Relaxed structures: Sc4CuC2Sb

In Sc4CuC2Sb, one Sb atom in 4 was replaced by Ge, Sn or Pb. All runs used one cell of 32 atoms, in which the atoms and the lattice relaxed.

Sc4CuC2Sb (P-6m2), relaxed in r2SCAN+rVV10:
{"group": "P-6m2", "cell": {"a": 3.392, "c": 13.433}, "sites": [["C", "2i", "2/3", "1/3", 0.2358], ["Cu", "1a", 0, 0, 0], ["Sb", "1d", "1/3", "2/3", 0.5], ["Sc", "2g", 0, 0, 0.3231], ["Sc", "2h", "1/3", "2/3", 0.1444]]}

Sc4CuC2Sb (P-6m2), relaxed in HSE06:
{"group": "P-6m2", "cell": {"a": 3.395, "c": 13.545}, "sites": [["C", "2i", "2/3", "1/3", 0.2373], ["Cu", "1a", 0, 0, 0], ["Sb", "1d", "1/3", "2/3", 0.5], ["Sc", "2g", 0, 0, 0.3241], ["Sc", "2h", "1/3", "2/3", 0.1479]]}

Sc4CuC2Sb (P-6m2), relaxed in HSE12s:
{"group": "P-6m2", "cell": {"a": 3.398, "c": 13.573}, "sites": [["C", "2i", "2/3", "1/3", 0.2381], ["Cu", "1a", 0, 0, 0], ["Sb", "1d", "1/3", "2/3", 0.5], ["Sc", "2g", 0, 0, 0.3249], ["Sc", "2h", "1/3", "2/3", 0.1495]]}

Ge substituting for Sb in Sc4CuC2Sb (P-6m2), 1 in 4, relaxed in r2SCAN (doubtful: the cells may differ in a second way, such as a distortion that only some of them made, so their differences needn't come from the stated change):
{"group": "P-6m2", "cell": {"a": 6.773, "c": 13.478}, "sites": [["C", "2i", "2/3", "1/3", 0.2391], ["C", "6n", 0.1657, 0.3314, 0.2367], ["Cu", "1c", "1/3", "2/3", 0], ["Cu", "3j", 0.4044, 0.2022, 0], ["Ge", "1b", 0, 0, 0.5], ["Sb", "3k", 0, 0.5, 0.5], ["Sc", "2g", 0, 0, 0.1402], ["Sc", "2h", "1/3", "2/3", 0.3254], ["Sc", "6n", 0.0015, 0.5007, 0.15], ["Sc", "6n", 0.3272, 0.1636, 0.3267]]}

Ge substituting for Sb in Sc4CuC2Sb (P-6m2), 1 in 4, relaxed in PBEsol:
{"group": "P-6m2", "cell": {"a": 6.687, "c": 13.462}, "sites": [["C", "2i", "2/3", "1/3", 0.2395], ["C", "6n", 0.1657, 0.3313, 0.2369], ["Cu", "1c", "1/3", "2/3", 0], ["Cu", "3j", 0.3975, 0.1987, 0], ["Ge", "1b", 0, 0, 0.5], ["Sb", "3k", 0.5001, 0.0002, 0.5], ["Sc", "2g", 0, 0, 0.1418], ["Sc", "2h", "1/3", "2/3", 0.3257], ["Sc", "6n", 0.0009, 0.5005, 0.1506], ["Sc", "6n", 0.3277, 0.1639, 0.327]]}

Ge substituting for Sb in Sc4CuC2Sb (P-6m2), 1 in 4, relaxed in r2SCAN+rVV10 (doubtful: the cells may differ in a second way, such as a distortion that only some of them made, so their differences needn't come from the stated change):
{"group": "P-6m2", "cell": {"a": 6.755, "c": 13.437}, "sites": [["C", "2i", "2/3", "1/3", 0.2392], ["C", "6n", 0.1657, 0.3314, 0.2366], ["Cu", "1c", "1/3", "2/3", 0], ["Cu", "3j", 0.4027, 0.2013, 0], ["Ge", "1b", 0, 0, 0.5], ["Sb", "3k", 0.0001, 0.5, 0.5], ["Sc", "2g", 0, 0, 0.1398], ["Sc", "2h", "1/3", "2/3", 0.3256], ["Sc", "6n", 0.0014, 0.5007, 0.1497], ["Sc", "6n", 0.3273, 0.1637, 0.3269]]}

Ge substituting for Sb in Sc4CuC2Sb (P-6m2), 1 in 4, relaxed in HSE06 (doubtful: the cells may differ in a second way, such as a distortion that only some of them made, so their differences needn't come from the stated change):
{"group": "P-6m2", "cell": {"a": 6.765, "c": 13.531}, "sites": [["C", "2i", "2/3", "1/3", 0.2398], ["C", "6n", 0.1659, 0.3318, 0.2378], ["Cu", "1c", "1/3", "2/3", 0], ["Cu", "3j", 0.3878, 0.1939, 0], ["Ge", "1b", 0, 0, 0.5], ["Sb", "3k", 0.5001, 0.0002, 0.5], ["Sc", "2g", 0, 0, 0.1442], ["Sc", "2h", "1/3", "2/3", 0.3262], ["Sc", "6n", 0.0006, 0.5003, 0.1521], ["Sc", "6n", 0.3278, 0.1639, 0.3274]]}

Sn substituting for Sb in Sc4CuC2Sb (P-6m2), 1 in 4, relaxed in r2SCAN (doubtful: the cells may differ in a second way, such as a distortion that only some of them made, so their differences needn't come from the stated change):
{"group": "P-6m2", "cell": {"a": 6.791, "c": 13.575}, "sites": [["C", "2i", "2/3", "1/3", 0.2363], ["C", "6n", 0.1662, 0.3323, 0.2351], ["Cu", "1c", "1/3", "2/3", 0], ["Cu", "3j", 0.4025, 0.2012, 0], ["Sb", "3k", 0.5008, 0.0017, 0.5], ["Sc", "2g", 0, 0, 0.1392], ["Sc", "2h", "1/3", "2/3", 0.3239], ["Sc", "6n", 0.003, 0.5015, 0.1481], ["Sc", "6n", 0.3303, 0.1652, 0.3226], ["Sn", "1b", 0, 0, 0.5]]}

Sn substituting for Sb in Sc4CuC2Sb (P-6m2), 1 in 4, relaxed in PBEsol (doubtful: this method may have relaxed the cell to another structure than the given one):
{"group": "P-6m2", "cell": {"a": 6.706, "c": 13.521}, "sites": [["C", "2i", "2/3", "1/3", 0.2353], ["C", "6n", 0.1668, 0.3335, 0.2348], ["Cu", "1c", "1/3", "2/3", 0], ["Cu", "3j", 0.3436, 0.1718, 0], ["Sb", "3k", 0.5008, 0.0015, 0.5], ["Sc", "2g", 0, 0, 0.1438], ["Sc", "2h", "1/3", "2/3", 0.3228], ["Sc", "6n", 0.0006, 0.5003, 0.1457], ["Sc", "6n", 0.3322, 0.1661, 0.322], ["Sn", "1b", 0, 0, 0.5]]}

Sn substituting for Sb in Sc4CuC2Sb (P-6m2), 1 in 4, relaxed in r2SCAN+rVV10 (doubtful: the cells may differ in a second way, such as a distortion that only some of them made, so their differences needn't come from the stated change):
{"group": "P-6m2", "cell": {"a": 6.771, "c": 13.529}, "sites": [["C", "2i", "2/3", "1/3", 0.2362], ["C", "6n", 0.1662, 0.3323, 0.2349], ["Cu", "1c", "1/3", "2/3", 0], ["Cu", "3j", 0.4012, 0.2006, 0], ["Sb", "3k", 0.5009, 0.0018, 0.5], ["Sc", "2g", 0, 0, 0.1386], ["Sc", "2h", "1/3", "2/3", 0.324], ["Sc", "6n", 0.003, 0.5015, 0.1477], ["Sc", "6n", 0.3304, 0.1652, 0.3227], ["Sn", "1b", 0, 0, 0.5]]}

Sn substituting for Sb in Sc4CuC2Sb (P-6m2), 1 in 4, relaxed in HSE06 (doubtful: the cells may differ in a second way, such as a distortion that only some of them made, so their differences needn't come from the stated change):
{"group": "P-6m2", "cell": {"a": 6.784, "c": 13.616}, "sites": [["C", "2i", "2/3", "1/3", 0.2372], ["C", "6n", 0.1664, 0.3327, 0.2362], ["Cu", "1c", "1/3", "2/3", 0], ["Cu", "3j", 0.3845, 0.1922, 0], ["Sb", "3k", 0.5009, 0.0017, 0.5], ["Sc", "2g", 0, 0, 0.1432], ["Sc", "2h", "1/3", "2/3", 0.3248], ["Sc", "6n", 0.0019, 0.5009, 0.1503], ["Sc", "6n", 0.3307, 0.1653, 0.3237], ["Sn", "1b", 0, 0, 0.5]]}

Pb substituting for Sb in Sc4CuC2Sb (P-6m2), 1 in 4, relaxed in r2SCAN (doubtful: the cells may differ in a second way, such as a distortion that only some of them made, so their differences needn't come from the stated change):
{"group": "P-6m2", "cell": {"a": 6.799, "c": 13.602}, "sites": [["C", "2i", "2/3", "1/3", 0.2354], ["C", "6n", 0.1662, 0.3323, 0.2347], ["Cu", "1c", "1/3", "2/3", 0], ["Cu", "3j", 0.4011, 0.2006, 0], ["Pb", "1b", 0, 0, 0.5], ["Sb", "3k", 0.5014, 0.0028, 0.5], ["Sc", "2g", 0, 0, 0.1386], ["Sc", "2h", "1/3", "2/3", 0.3235], ["Sc", "6n", 0.0037, 0.5018, 0.1473], ["Sc", "6n", 0.3317, 0.1658, 0.3209]]}

Pb substituting for Sb in Sc4CuC2Sb (P-6m2), 1 in 4, relaxed in PBEsol (doubtful: this method may have relaxed the cell to another structure than the given one):
{"group": "P-6m2", "cell": {"a": 6.716, "c": 13.542}, "sites": [["C", "2i", "2/3", "1/3", 0.234], ["C", "6n", 0.1669, 0.3337, 0.2343], ["Cu", "1c", "1/3", "2/3", 0], ["Cu", "3j", 0.3368, 0.1684, 0], ["Pb", "1b", 0, 0, 0.5], ["Sb", "3k", 0.5012, 0.0025, 0.5], ["Sc", "2g", 0, 0, 0.1439], ["Sc", "2h", "1/3", "2/3", 0.3221], ["Sc", "6n", 0.0009, 0.5005, 0.1445], ["Sc", "6n", 0.3337, 0.1669, 0.3203]]}

Pb substituting for Sb in Sc4CuC2Sb (P-6m2), 1 in 4, relaxed in r2SCAN+rVV10 (doubtful: the cells may differ in a second way, such as a distortion that only some of them made, so their differences needn't come from the stated change):
{"group": "P-6m2", "cell": {"a": 6.78, "c": 13.548}, "sites": [["C", "2i", "2/3", "1/3", 0.2353], ["C", "6n", 0.1662, 0.3324, 0.2346], ["Cu", "1c", "1/3", "2/3", 0], ["Cu", "3j", 0.4001, 0.2001, 0], ["Pb", "1b", 0, 0, 0.5], ["Sb", "3k", 0.5014, 0.0028, 0.5], ["Sc", "2g", 0, 0, 0.138], ["Sc", "2h", "1/3", "2/3", 0.3237], ["Sc", "6n", 0.0037, 0.5018, 0.1469], ["Sc", "6n", 0.3317, 0.1658, 0.3211]]}

Pb substituting for Sb in Sc4CuC2Sb (P-6m2), 1 in 4, relaxed in HSE06 (doubtful: the cells may differ in a second way, such as a distortion that only some of them made, so their differences needn't come from the stated change):
{"group": "P-6m2", "cell": {"a": 6.792, "c": 13.633}, "sites": [["C", "2i", "2/3", "1/3", 0.2364], ["C", "6n", 0.1664, 0.3327, 0.2359], ["Cu", "1c", "1/3", "2/3", 0], ["Cu", "3j", 0.3818, 0.1909, 0], ["Pb", "1b", 0, 0, 0.5], ["Sb", "3k", 0.5014, 0.0028, 0.5], ["Sc", "2g", 0, 0, 0.143], ["Sc", "2h", "1/3", "2/3", 0.3245], ["Sc", "6n", 0.0025, 0.5012, 0.1496], ["Sc", "6n", 0.332, 0.166, 0.3223]]}

Pb substituting for Sb in Sc4CuC2Sb (P-6m2), 1 in 4, relaxed in HSE12s (doubtful: the cells may differ in a second way, such as a distortion that only some of them made, so their differences needn't come from the stated change):
{"group": "P-6m2", "cell": {"a": 6.797, "c": 13.653}, "sites": [["C", "2i", "2/3", "1/3", 0.2369], ["C", "6n", 0.1666, 0.3331, 0.2365], ["Cu", "1c", "1/3", "2/3", 0], ["Cu", "3j", 0.3664, 0.1832, 0], ["Pb", "1b", 0, 0, 0.5], ["Sb", "3k", 0.5014, 0.0027, 0.5], ["Sc", "2g", 0, 0, 0.1456], ["Sc", "2h", "1/3", "2/3", 0.3248], ["Sc", "6n", 0.0019, 0.5009, 0.1503], ["Sc", "6n", 0.3325, 0.1662, 0.3228]]}
